Relaxed structures from a DFT study of Mo on Y's site in Y2O3 (Ia-3)

They can include metastable forms and reference structures, such as a clean host or a free molecule. Learned potentials proposed many of the starting structures, and made any amorphous part.

A periodic cell (MoO48Y31, atomic moments summing to 2.8 μB), relaxed in r2SCAN:
80
Lattice="0 0 -10.6087 0 10.6087 0 10.6087 0 0" pbc="T T T"
Y 0.04 0.032 -10.583
Y 5.288 0.022 -10.593
Y 2.632 2.994 -10.601
Y 7.959 7.628 -10.6
Y 2.661 8.335 -10.583
O 3.726 1.351 -9.556
O 6.789 3.929 -9.567
O 1.498 6.703 -9.561
O 9.158 9.243 -9.564
O 9.561 1.5 -9.228
O 1.03 3.829 -9.235
O 6.325 6.82 -9.23
O 4.24 9.204 -9.166
O 6.678 1.05 -9.118
O 3.918 4.251 -9.115
O 9.229 6.369 -9.105
O 1.471 9.62 -9.075
Y 5.282 2.631 -8.309
Y 0.036 7.981 -8.294
Mo 3.049 0.001 -7.959
Y 8.307 0 -7.959
Y 2.302 5.304 -7.958
Y 7.608 5.305 -7.959
Y 0.036 2.628 -7.622
Y 5.283 7.977 -7.609
O 1.468 0.993 -6.842
O 4.242 1.405 -6.751
O 9.228 4.241 -6.812
O 3.917 6.36 -6.803
O 6.678 9.559 -6.799
O 6.325 3.789 -6.689
O 1.029 6.779 -6.682
O 9.561 9.108 -6.688
O 9.157 1.364 -6.352
O 1.499 3.907 -6.355
O 6.787 6.679 -6.351
O 3.719 9.262 -6.368
Y 2.66 2.274 -5.334
Y 7.959 2.981 -5.318
Y 5.296 5.304 -5.31
Y 10.602 5.29 -5.308
Y 2.63 7.614 -5.317
Y 7.958 8.297 -5.306
Y 0.041 10.576 -5.334
Y 5.287 10.588 -5.325
O 6.787 1.367 -4.277
O 3.808 3.916 -4.274
O 9.114 6.678 -4.261
O 1.492 9.218 -4.234
O 1.048 1.487 -3.957
O 9.553 3.804 -3.934
O 4.252 6.802 -3.931
O 6.344 9.11 -3.929
O 3.927 1.036 -3.832
O 6.679 4.257 -3.822
O 1.368 6.342 -3.813
O 9.237 9.565 -3.823
Y 5.3 2.65 -3.006
Y 10.606 7.957 -2.986
Y 2.309 0 -2.654
Y 7.614 0 -2.655
Y 2.992 5.305 -2.654
Y 8.293 5.303 -2.654
Y 10.606 2.651 -2.323
Y 5.299 7.96 -2.303
O 9.237 1.042 -1.488
O 1.368 4.268 -1.496
O 6.68 6.353 -1.488
O 3.927 9.573 -1.476
O 6.345 1.498 -1.38
O 4.252 3.807 -1.379
O 9.553 6.804 -1.375
O 1.047 9.121 -1.352
O 1.492 1.391 -1.074
O 9.116 3.93 -1.048
O 3.807 6.693 -1.035
O 6.788 9.241 -1.033
Y 7.959 2.311 -0.004
Y 5.298 5.304 0
Y 10.603 5.318 0

A periodic cell (MoO48Y31, charge +2, atomic moments summing to 0.9 μB), relaxed in r2SCAN:
80
Lattice="0 0 -10.6087 0 10.6087 0 10.6087 0 0" pbc="T T T"
Y 7.972 7.622 -10.607
Y 2.683 8.313 -10.603
O 6.788 3.928 -9.551
O 9.186 9.244 -9.561
O 1.495 6.729 -9.547
O 3.54 1.215 -9.317
O 9.553 1.501 -9.233
O 1.027 3.842 -9.241
O 6.325 6.823 -9.239
O 4.231 9.23 -9.168
O 6.649 1.053 -9.114
O 3.916 4.193 -9.111
O 9.229 6.372 -9.098
O 1.561 9.686 -8.974
Y 5.316 2.655 -8.26
Y 0.005 7.948 -8.28
Mo 2.984 0.001 -7.959
Y 8.308 0 -7.959
Y 2.308 5.304 -7.959
Y 7.615 5.304 -7.959
Y 5.316 7.954 -7.658
Y 0.004 2.661 -7.638
O 1.561 0.925 -6.944
O 4.23 1.378 -6.75
O 9.229 4.237 -6.819
O 3.915 6.416 -6.807
O 6.648 9.556 -6.804
O 6.325 3.786 -6.678
O 1.027 6.767 -6.677
O 9.553 9.108 -6.685
O 3.537 9.393 -6.602
O 9.187 1.365 -6.356
O 1.495 3.881 -6.37
O 6.788 6.681 -6.366
Y 5.346 0.028 -5.304
Y 2.683 2.297 -5.314
Y 7.972 2.987 -5.31
Y 5.305 5.32 -5.304
Y 10.598 5.282 -5.304
Y 2.594 7.586 -5.298
Y 7.954 8.284 -5.307
Y 0.008 10.562 -5.303
O 6.793 1.363 -4.29
O 3.813 3.92 -4.276
O 9.124 6.681 -4.258
O 1.518 9.222 -4.249
O 1.062 1.486 -3.982
O 9.558 3.801 -3.932
O 4.242 6.816 -3.94
O 6.341 9.122 -3.933
O 3.944 1.032 -3.841
O 6.68 4.255 -3.825
O 1.38 6.345 -3.827
O 9.249 9.571 -3.822
Y 5.304 2.66 -2.996
Y 0.001 7.952 -2.977
Y 2.327 0 -2.655
Y 7.621 0 -2.654
Y 2.998 5.304 -2.655
Y 8.292 5.305 -2.655
Y 0.002 2.658 -2.332
Y 5.304 7.949 -2.313
O 9.249 1.039 -1.487
O 1.38 4.264 -1.482
O 6.68 6.353 -1.484
O 3.943 9.577 -1.469
O 6.341 1.488 -1.376
O 4.243 3.793 -1.369
O 9.558 6.808 -1.377
O 1.062 9.123 -1.328
O 1.518 1.387 -1.06
O 9.124 3.928 -1.051
O 3.812 6.69 -1.034
O 6.793 9.246 -1.019
Y 0.008 0.047 -0.006
Y 7.955 2.325 -0.002
Y 2.594 3.023 -0.011
Y 5.305 5.289 -0.005
Y 10.598 5.327 -0.005
Y 5.346 10.582 -0.005

A periodic cell (MoO96Y63, charge +3), relaxed in r2SCAN:
160
Lattice="-10.6087 -10.6087 0 -10.6087 0 -10.6087 0 -10.6087 -10.6087" pbc="T T T"
O -11.905 -11.848 -20.463
O -14.859 -14.403 -19.855
O -17.305 -16.96 -19.728
Y -13.603 -15.898 -18.562
Y -12.907 -10.628 -18.546
Y -15.922 -13.262 -18.227
Y -10.55 -7.937 -18.2
O -17.297 -14.864 -17.403
O -11.658 -12.1 -17.375
O -14.514 -11.637 -17.432
O -9.225 -9.58 -17.408
O -16.96 -19.726 -17.306
O -14.864 -17.401 -17.298
O -12.112 -9.231 -17.057
O -19.727 -17.304 -16.961
O -14.43 -14.528 -16.966
Y -13.263 -18.225 -15.923
Y -15.914 -15.913 -15.915
Y -18.561 -13.602 -15.9
Y -13.268 -12.928 -15.918
Y -10.603 -10.611 -15.908
Y -7.946 -8.301 -15.892
O -14.404 -19.853 -14.86
O -17.402 -17.296 -14.865
O -12.113 -14.546 -14.875
O -9.13 -11.985 -14.88
O -14.417 -9.233 -14.879
O -11.638 -17.43 -14.516
O -16.965 -14.429 -14.53
O -14.874 -12.112 -14.548
O -11.992 -11.657 -14.454
O -9.574 -9.12 -14.546
O -11.654 -6.801 -14.546
O -14.529 -16.964 -14.431
O -19.854 -14.858 -14.405
O -9.234 -14.877 -14.417
O -6.673 -9.562 -14.417
Y -15.898 -18.56 -13.604
Y -10.613 -13.266 -13.606
Y -18.226 -15.921 -13.264
Y -12.929 -15.916 -13.268
Y -3.018 -10.666 -13.281
Y -13.605 -10.612 -13.267
Y -8.302 -10.608 -13.259
Y -12.916 -5.326 -13.272
Y -10.629 -18.544 -12.909
Y -15.916 -13.267 -12.93
Y -5.327 -13.27 -12.917
Y -10.608 -7.959 -12.916
O -9.232 -17.055 -12.114
O -14.547 -14.873 -12.115
O -17.373 -11.657 -12.102
O -6.673 -11.642 -12.098
O -11.991 -9.565 -12.107
O -9.231 -6.338 -12.089
O -11.657 -14.452 -11.993
O -9.566 -12.105 -11.992
O -14.878 -9.129 -11.987
O -4.162 -9.104 -11.986
O -6.339 -6.801 -11.985
O -11.637 -3.81 -11.993
O -11.848 -20.462 -11.906
O -20.46 -11.905 -11.851
O -12.1 -17.373 -11.659
O -6.802 -14.544 -11.655
O -14.453 -11.991 -11.659
O -9.112 -9.226 -11.653
O -17.43 -14.514 -11.639
O -3.811 -11.991 -11.638
O -12.097 -6.673 -11.644
Y -13.279 -3.017 -10.668
Y -7.938 -18.198 -10.552
Y -10.612 -15.906 -10.604
Y -13.266 -13.604 -10.614
Y -18.545 -12.906 -10.631
Y -7.96 -12.914 -10.61
Y -15.907 -10.602 -10.614
Y -10.609 -10.608 -10.61
Y -5.311 -10.613 -10.607
Y -13.258 -8.302 -10.61
Y -2.672 -8.309 -10.59
Y -7.951 -7.612 -10.606
Y -10.605 -5.31 -10.616
Y -5.304 -5.304 -10.61
O -9.121 -14.544 -9.576
O -12.106 -11.99 -9.567
O -17.406 -9.224 -9.582
O -6.765 -9.225 -9.561
O -14.416 -6.672 -9.564
O -3.787 -6.702 -9.582
O -9.117 -3.843 -9.561
O -0.755 -9.312 -9.37
O -9.369 -0.756 -9.314
O -9.58 -17.406 -9.227
O -14.878 -14.416 -9.236
O -17.055 -12.111 -9.234
O -6.339 -12.087 -9.232
O -11.652 -9.111 -9.227
O -9.56 -6.764 -9.227
O -11.986 -14.878 -9.131
O -9.226 -11.651 -9.113
O -14.544 -9.574 -9.122
O -3.844 -9.559 -9.118
O -6.67 -6.342 -9.106
O -11.985 -4.162 -9.106
Y -10.609 -13.257 -8.303
Y -15.891 -7.946 -8.303
Y -5.301 -7.949 -8.29
Y -10.588 -2.672 -8.312
Y -12.915 -10.608 -7.961
Y -7.613 -10.604 -7.952
Y -8.288 -5.3 -7.951
Y -2.991 -5.295 -7.956
Y -8.302 -15.89 -7.948
Y -18.199 -10.55 -7.94
Y -10.605 -7.95 -7.614
Y -5.319 -2.656 -7.616
O -14.545 -11.654 -6.803
O -9.226 -9.559 -6.766
O -1.363 -6.358 -6.815
O -11.983 -6.339 -6.802
O -6.689 -4.252 -6.788
O -9.563 -14.415 -6.674
O -11.643 -12.096 -6.674
O -6.343 -9.104 -6.671
O -4.253 -6.787 -6.69
O -9.58 -3.786 -6.704
O -3.815 -3.92 -6.355
O -6.814 -1.362 -6.36
O -6.801 -11.983 -6.341
O -12.088 -9.23 -6.34
O -9.105 -6.67 -6.344
Y -13.271 -12.915 -5.328
Y -10.614 -10.605 -5.312
Y -5.304 -10.608 -5.306
Y -7.95 -8.288 -5.302
Y -2.657 -7.614 -5.32
Y -10.608 -5.304 -5.306
Y -5.304 -5.303 -5.305
Y 0 -5.303 -5.305
Y -7.955 -2.991 -5.297
Y -5.304 0.001 -5.306
O -6.787 -6.688 -4.254
O -1.49 -3.912 -4.258
O -9.105 -11.984 -4.164
O -6.353 -3.815 -3.921
O -4.257 -1.49 -3.914
O -11.992 -11.636 -3.812
O -6.703 -9.579 -3.788
O -9.56 -9.117 -3.845
O -3.92 -6.353 -3.817
Y -10.667 -13.278 -3.019
Y -5.296 -7.955 -2.992
Y -8.311 -10.588 -2.673
Y -7.615 -5.318 -2.658
O -3.913 -4.257 -1.492
O -6.359 -6.813 -1.364
O -9.312 -9.368 -0.757
Mo -10.609 -10.607 -0.001
Y -5.304 -5.304 -0.001

A periodic cell (MoO96Y63, charge +1, atomic moments summing to 1.9 μB), relaxed in r2SCAN:
160
Lattice="-10.6087 -10.6087 0 -10.6087 0 -10.6087 0 -10.6087 -10.6087" pbc="T T T"
O -11.982 -11.879 -20.343
O -14.858 -14.407 -19.848
O -17.298 -16.963 -19.725
Y -13.596 -15.903 -18.569
Y -12.887 -10.609 -18.582
Y -15.915 -13.259 -18.223
Y -10.589 -7.966 -18.232
O -17.292 -14.87 -17.404
O -14.522 -11.647 -17.423
O -9.228 -9.575 -17.402
O -16.96 -19.725 -17.301
O -14.867 -17.402 -17.297
O -11.649 -12.097 -17.34
O -19.724 -17.299 -16.96
O -14.42 -14.534 -16.965
O -12.107 -9.234 -16.994
Y -13.26 -18.222 -15.917
Y -15.908 -15.911 -15.912
Y -18.567 -13.601 -15.909
Y -13.261 -12.918 -15.926
Y -10.608 -10.608 -15.913
Y -7.955 -8.302 -15.906
O -14.405 -19.848 -14.859
O -17.399 -17.296 -14.871
O -12.107 -14.542 -14.874
O -9.124 -11.989 -14.872
O -14.419 -9.234 -14.871
O -11.643 -17.431 -14.519
O -16.96 -14.423 -14.537
O -14.868 -12.108 -14.544
O -9.57 -9.118 -14.537
O -11.651 -6.798 -14.537
O -14.531 -16.965 -14.423
O -19.844 -14.861 -14.409
O -9.236 -14.874 -14.417
O -11.989 -11.655 -14.439
O -6.678 -9.567 -14.419
Y -15.904 -18.57 -13.598
Y -10.614 -13.263 -13.605
Y -18.22 -15.918 -13.264
Y -12.917 -15.923 -13.264
Y -13.603 -10.614 -13.265
Y -8.304 -10.609 -13.261
Y -2.993 -10.64 -13.251
Y -12.915 -5.311 -13.264
Y -10.631 -18.595 -12.877
Y -15.913 -13.267 -12.924
Y -5.316 -13.264 -12.913
Y -10.607 -7.955 -12.913
O -9.237 -17.024 -12.107
O -14.537 -14.877 -12.106
O -17.313 -11.653 -12.109
O -6.683 -11.646 -12.099
O -11.987 -9.566 -12.105
O -9.229 -6.341 -12.093
O -11.908 -20.337 -11.954
O -11.651 -14.44 -11.99
O -9.568 -12.104 -11.989
O -14.871 -9.125 -11.987
O -4.208 -9.113 -11.983
O -6.344 -6.803 -11.982
O -11.649 -3.82 -11.989
O -20.275 -12.017 -11.93
O -12.105 -17.333 -11.653
O -17.418 -14.527 -11.654
O -6.802 -14.541 -11.651
O -14.43 -11.992 -11.655
O -9.114 -9.228 -11.651
O -3.821 -11.989 -11.641
O -12.098 -6.679 -11.644
Y -7.963 -18.229 -10.578
Y -10.61 -15.918 -10.608
Y -13.261 -13.607 -10.614
Y -18.578 -12.892 -10.64
Y -7.958 -12.914 -10.607
Y -15.909 -10.613 -10.61
Y -10.609 -10.609 -10.609
Y -5.309 -10.605 -10.608
Y -13.259 -8.304 -10.61
Y -2.639 -8.326 -10.577
Y -7.957 -7.61 -10.604
Y -10.608 -5.3 -10.609
Y -5.305 -5.304 -10.609
Y -13.255 -2.988 -10.64
O -9.12 -14.539 -9.573
O -12.104 -11.99 -9.566
O -17.396 -9.229 -9.576
O -6.788 -9.226 -9.562
O -14.415 -6.677 -9.567
O -3.8 -6.69 -9.563
O -9.113 -3.885 -9.565
O -0.942 -9.201 -9.288
O -9.31 -0.88 -9.264
O -9.568 -17.398 -9.228
O -14.873 -14.415 -9.235
O -17.01 -12.104 -9.235
O -6.346 -12.093 -9.23
O -11.649 -9.114 -9.229
O -9.566 -6.778 -9.227
O -11.988 -14.877 -9.124
O -9.23 -11.652 -9.112
O -14.535 -9.572 -9.119
O -3.904 -9.565 -9.108
O -6.681 -6.341 -9.111
O -11.981 -4.194 -9.11
Y -10.61 -13.263 -8.304
Y -15.901 -7.954 -8.304
Y -5.305 -7.951 -8.293
Y -10.586 -2.623 -8.341
Y -8.303 -15.906 -7.954
Y -18.225 -10.577 -7.966
Y -12.913 -10.609 -7.956
Y -7.614 -10.604 -7.953
Y -8.3 -5.295 -7.953
Y -2.998 -5.3 -7.953
Y -10.604 -7.954 -7.612
Y -5.314 -2.648 -7.619
O -14.54 -11.651 -6.799
O -9.229 -9.562 -6.778
O -1.373 -6.356 -6.809
O -11.982 -6.344 -6.8
O -6.686 -4.253 -6.794
O -9.566 -14.42 -6.68
O -11.647 -12.1 -6.68
O -6.349 -9.11 -6.674
O -4.257 -6.795 -6.68
O -9.575 -3.787 -6.698
O -6.812 -1.37 -6.358
O -6.799 -11.984 -6.346
O -12.093 -9.229 -6.345
O -9.111 -6.676 -6.343
O -3.818 -3.921 -6.347
Y -13.263 -12.916 -5.311
Y -10.609 -10.61 -5.304
Y -5.304 -10.609 -5.304
Y -7.956 -8.3 -5.291
Y -2.65 -7.616 -5.309
Y -10.609 -5.305 -5.304
Y -5.309 -5.307 -5.305
Y 0 -5.305 -5.304
Y -7.958 -2.995 -5.301
Y -5.304 0 -5.304
O -6.797 -6.684 -4.252
O -1.493 -3.919 -4.258
O -9.111 -11.984 -4.223
O -9.568 -9.121 -3.877
O -6.351 -3.816 -3.92
O -4.258 -1.492 -3.916
O -11.989 -11.643 -3.816
O -6.695 -9.571 -3.794
O -3.925 -6.348 -3.813
Y -10.629 -13.251 -2.985
Y -5.302 -7.959 -2.994
Y -8.33 -10.609 -2.635
Y -7.621 -5.315 -2.648
O -3.92 -4.255 -1.492
O -6.359 -6.811 -1.369
O -9.236 -9.339 -0.873
Y -5.304 -5.304 0
Mo 0.001 0 0

A periodic cell (MoO96Y63, charge -1, atomic moments summing to 2 μB), relaxed in r2SCAN:
160
Lattice="-10.6087 -10.6087 0 -10.6087 0 -10.6087 0 -10.6087 -10.6087" pbc="T T T"
Mo -21.12 -21.121 -21.121
O -12.034 -11.943 -20.196
O -14.862 -14.409 -19.847
O -17.303 -16.965 -19.713
Y -13.605 -15.905 -18.572
Y -12.893 -10.62 -18.595
Y -10.545 -8.04 -18.293
Y -15.911 -13.26 -18.224
O -17.294 -14.863 -17.405
O -14.533 -11.655 -17.414
O -16.964 -19.713 -17.304
O -14.863 -17.405 -17.294
O -11.653 -12.113 -17.289
O -9.222 -9.601 -17.329
O -19.713 -17.304 -16.964
O -14.423 -14.537 -16.956
O -12.088 -9.242 -16.975
Y -13.26 -18.224 -15.912
Y -15.92 -15.92 -15.92
Y -18.572 -13.606 -15.905
Y -13.261 -12.918 -15.921
Y -10.615 -10.614 -15.905
Y -7.959 -8.31 -15.911
O -14.409 -19.847 -14.862
O -17.404 -17.294 -14.863
O -12.104 -14.54 -14.874
O -9.119 -11.993 -14.857
O -14.414 -9.231 -14.878
O -11.654 -17.414 -14.533
O -16.956 -14.424 -14.537
O -14.873 -12.104 -14.54
O -9.569 -9.121 -14.513
O -11.65 -6.8 -14.539
O -14.537 -16.956 -14.424
O -19.847 -14.863 -14.409
O -9.23 -14.879 -14.414
O -11.993 -11.664 -14.412
O -6.68 -9.569 -14.417
Y -15.905 -18.573 -13.605
Y -10.609 -13.267 -13.607
Y -18.223 -15.912 -13.26
Y -12.918 -15.921 -13.261
Y -13.606 -10.61 -13.267
Y -8.302 -10.612 -13.26
Y -12.915 -5.302 -13.263
Y -2.958 -10.611 -13.231
Y -10.619 -18.595 -12.893
Y -15.92 -13.262 -12.918
Y -5.302 -13.263 -12.916
Y -10.609 -7.956 -12.915
O -9.242 -16.975 -12.088
O -14.54 -14.874 -12.104
O -17.288 -11.653 -12.113
O -6.683 -11.652 -12.101
O -11.984 -9.569 -12.103
O -9.23 -6.35 -12.1
O -11.942 -20.195 -12.035
O -11.663 -14.412 -11.994
O -9.568 -12.104 -11.985
O -14.857 -9.12 -11.993
O -4.249 -9.122 -11.991
O -6.344 -6.802 -11.986
O -11.648 -3.816 -11.984
O -20.195 -12.035 -11.942
O -12.112 -17.289 -11.653
O -17.414 -14.533 -11.655
O -14.412 -11.994 -11.664
O -12.101 -6.684 -11.652
O -6.8 -14.539 -11.65
O -3.815 -11.985 -11.649
O -9.114 -9.231 -11.645
Y -10.613 -15.905 -10.616
Y -13.267 -13.607 -10.609
Y -18.595 -12.893 -10.62
Y -7.955 -12.915 -10.61
Y -15.905 -10.616 -10.614
Y -10.608 -10.609 -10.609
Y -5.301 -10.606 -10.61
Y -13.26 -8.303 -10.611
Y -2.633 -8.322 -10.605
Y -7.956 -7.609 -10.606
Y -10.61 -5.302 -10.605
Y -5.305 -5.302 -10.606
Y -13.23 -2.959 -10.611
Y -8.039 -18.293 -10.546
O -9.12 -14.514 -9.569
O -12.103 -11.985 -9.569
O -17.329 -9.223 -9.601
O -6.799 -9.229 -9.569
O -14.417 -6.68 -9.569
O -3.811 -6.684 -9.566
O -9.111 -3.938 -9.574
O -9.6 -17.329 -9.223
O -14.878 -14.414 -9.23
O -16.974 -12.089 -9.242
O -6.349 -12.1 -9.231
O -11.645 -9.114 -9.231
O -1.087 -9.134 -9.248
O -9.568 -6.799 -9.228
O -11.993 -14.857 -9.12
O -9.23 -11.646 -9.114
O -14.513 -9.57 -9.121
O -3.937 -9.575 -9.111
O -6.684 -6.347 -9.113
O -11.99 -4.25 -9.122
O -9.247 -1.088 -9.133
Y -10.611 -13.26 -8.303
Y -15.911 -7.96 -8.31
Y -5.297 -7.956 -8.303
Y -10.604 -2.634 -8.322
Y -8.309 -15.911 -7.96
Y -12.915 -10.61 -7.956
Y -7.608 -10.606 -7.956
Y -18.293 -10.546 -8.039
Y -8.303 -5.298 -7.956
Y -2.987 -5.31 -7.957
Y -10.605 -7.956 -7.609
Y -5.327 -2.632 -7.62
O -14.539 -11.65 -6.8
O -9.228 -9.569 -6.799
O -1.363 -6.365 -6.821
O -11.986 -6.345 -6.802
O -6.683 -4.258 -6.797
O -9.568 -14.417 -6.68
O -11.652 -12.101 -6.683
O -6.346 -9.113 -6.684
O -4.258 -6.797 -6.683
O -9.566 -3.811 -6.684
O -3.815 -3.923 -6.351
O -6.82 -1.364 -6.365
O -6.801 -11.986 -6.345
O -12.099 -9.231 -6.349
O -9.113 -6.684 -6.347
Y -13.263 -12.916 -5.303
Y -10.605 -10.61 -5.302
Y -5.302 -10.606 -5.306
Y -7.955 -8.303 -5.298
Y -2.632 -7.62 -5.328
Y -10.606 -5.306 -5.302
Y -5.303 -5.303 -5.303
Y -0.001 -5.319 -5.319
Y -7.957 -2.988 -5.31
Y -5.319 -0.001 -5.319
O -6.797 -6.683 -4.258
O -1.489 -3.921 -4.257
O -9.122 -11.991 -4.249
O -9.574 -9.112 -3.938
O -6.351 -3.815 -3.922
O -4.257 -1.49 -3.921
O -11.984 -11.649 -3.815
O -6.683 -9.566 -3.811
O -3.922 -6.351 -3.815
Y -10.611 -13.231 -2.959
Y -5.309 -7.957 -2.987
Y -8.321 -10.605 -2.633
Y -7.62 -5.328 -2.632
O -3.921 -4.257 -1.49
O -6.365 -6.821 -1.363
O -9.133 -9.248 -1.088
Y -5.319 -5.32 -0.002

A periodic cell (MoO96Y63, atomic moments summing to 2.8 μB), relaxed in r2SCAN:
160
Lattice="-10.6087 -10.6087 0 -10.6087 0 -10.6087 0 -10.6087 -10.6087" pbc="T T T"
O -12.042 -11.948 -20.237
O -14.861 -14.408 -19.845
O -17.296 -16.959 -19.725
Y -13.602 -15.904 -18.568
Y -12.884 -10.621 -18.592
Y -15.913 -13.259 -18.222
Y -10.595 -7.973 -18.24
O -17.293 -14.867 -17.403
O -14.527 -11.65 -17.417
O -9.229 -9.567 -17.397
O -16.959 -19.725 -17.296
O -14.867 -17.404 -17.293
O -11.647 -12.104 -17.309
O -19.725 -17.296 -16.959
O -14.422 -14.534 -16.958
O -12.1 -9.232 -16.981
Y -13.259 -18.222 -15.912
Y -15.914 -15.914 -15.914
Y -18.568 -13.602 -15.904
Y -13.261 -12.915 -15.922
Y -10.61 -10.609 -15.916
Y -7.954 -8.301 -15.911
O -14.408 -19.845 -14.861
O -17.404 -17.293 -14.867
O -12.105 -14.537 -14.871
O -9.118 -11.987 -14.87
O -14.418 -9.232 -14.872
O -11.65 -17.417 -14.527
O -16.958 -14.422 -14.533
O -14.871 -12.106 -14.537
O -9.567 -9.117 -14.534
O -11.652 -6.8 -14.538
O -14.533 -16.959 -14.422
O -19.845 -14.862 -14.408
O -9.232 -14.872 -14.418
O -11.99 -11.652 -14.427
O -6.679 -9.566 -14.417
Y -15.904 -18.568 -13.602
Y -10.611 -13.262 -13.609
Y -18.222 -15.913 -13.259
Y -12.915 -15.921 -13.261
Y -13.609 -10.611 -13.262
Y -8.302 -10.609 -13.26
Y -12.917 -5.306 -13.264
Y -2.977 -10.623 -13.244
Y -10.621 -18.592 -12.884
Y -15.921 -13.261 -12.915
Y -5.306 -13.264 -12.916
Y -10.608 -7.957 -12.915
O -9.232 -16.981 -12.1
O -14.537 -14.872 -12.105
O -6.683 -11.651 -12.1
O -17.309 -11.648 -12.104
O -11.988 -9.568 -12.103
O -9.231 -6.348 -12.1
O -11.948 -20.237 -12.042
O -11.652 -14.427 -11.99
O -9.568 -12.104 -11.988
O -14.87 -9.118 -11.987
O -4.236 -9.118 -11.985
O -6.345 -6.799 -11.986
O -11.651 -3.82 -11.989
O -20.237 -12.042 -11.948
O -17.417 -14.527 -11.65
O -6.8 -14.538 -11.652
O -14.427 -11.99 -11.652
O -3.82 -11.989 -11.651
O -12.1 -6.684 -11.651
O -12.104 -17.31 -11.648
O -9.114 -9.23 -11.649
Y -7.973 -18.24 -10.595
Y -10.609 -15.916 -10.61
Y -13.262 -13.609 -10.611
Y -18.592 -12.884 -10.621
Y -7.957 -12.915 -10.608
Y -15.916 -10.61 -10.609
Y -10.609 -10.609 -10.609
Y -5.302 -10.608 -10.608
Y -13.26 -8.302 -10.609
Y -2.625 -8.333 -10.597
Y -7.955 -7.609 -10.607
Y -10.608 -5.302 -10.607
Y -5.304 -5.304 -10.609
Y -13.245 -2.977 -10.622
O -9.117 -14.534 -9.566
O -12.103 -11.988 -9.568
O -17.397 -9.228 -9.567
O -6.791 -9.228 -9.566
O -14.417 -6.679 -9.566
O -3.8 -6.691 -9.568
O -9.113 -3.908 -9.57
O -0.98 -9.176 -9.269
O -9.567 -17.397 -9.228
O -14.872 -14.418 -9.232
O -16.981 -12.1 -9.232
O -6.348 -12.1 -9.231
O -11.649 -9.114 -9.229
O -9.566 -6.791 -9.227
O -9.269 -0.981 -9.176
O -11.987 -14.87 -9.118
O -9.229 -11.65 -9.114
O -14.534 -9.567 -9.117
O -3.908 -9.57 -9.113
O -6.68 -6.346 -9.112
O -11.985 -4.237 -9.117
Y -10.609 -13.26 -8.302
Y -15.911 -7.954 -8.301
Y -5.296 -7.957 -8.303
Y -10.597 -2.626 -8.333
Y -8.301 -15.912 -7.954
Y -18.24 -10.595 -7.973
Y -12.915 -10.608 -7.957
Y -7.609 -10.606 -7.955
Y -8.303 -5.296 -7.957
Y -2.996 -5.305 -7.959
Y -10.606 -7.955 -7.609
Y -5.313 -2.649 -7.616
O -14.538 -11.652 -6.8
O -9.228 -9.566 -6.791
O -1.372 -6.356 -6.81
O -11.986 -6.346 -6.799
O -6.684 -4.259 -6.796
O -9.565 -14.417 -6.679
O -11.651 -12.1 -6.683
O -6.346 -9.112 -6.68
O -4.259 -6.796 -6.684
O -9.567 -3.8 -6.691
O -3.814 -3.925 -6.35
O -6.81 -1.372 -6.356
O -6.799 -11.986 -6.346
O -12.1 -9.231 -6.347
O -9.112 -6.68 -6.346
Y -13.264 -12.917 -5.306
Y -10.607 -10.608 -5.302
Y -5.304 -10.609 -5.304
Y -7.957 -8.303 -5.295
Y -2.649 -7.616 -5.313
Y -10.609 -5.304 -5.304
Y -5.303 -5.304 -5.303
Y 0 -5.304 -5.304
Y -7.959 -2.996 -5.305
Y -5.304 0 -5.304
O -6.796 -6.684 -4.259
O -1.493 -3.921 -4.258
O -9.117 -11.985 -4.237
O -9.57 -9.114 -3.908
O -6.35 -3.814 -3.924
O -4.259 -1.493 -3.921
O -11.989 -11.651 -3.82
O -6.691 -9.568 -3.8
O -3.924 -6.351 -3.814
Y -10.622 -13.245 -2.977
Y -5.305 -7.959 -2.995
Y -8.333 -10.597 -2.625
Y -7.616 -5.314 -2.649
O -3.921 -4.259 -1.493
O -6.356 -6.81 -1.372
O -9.176 -9.269 -0.98
Y -5.304 -5.304 0
Mo 0 0 0
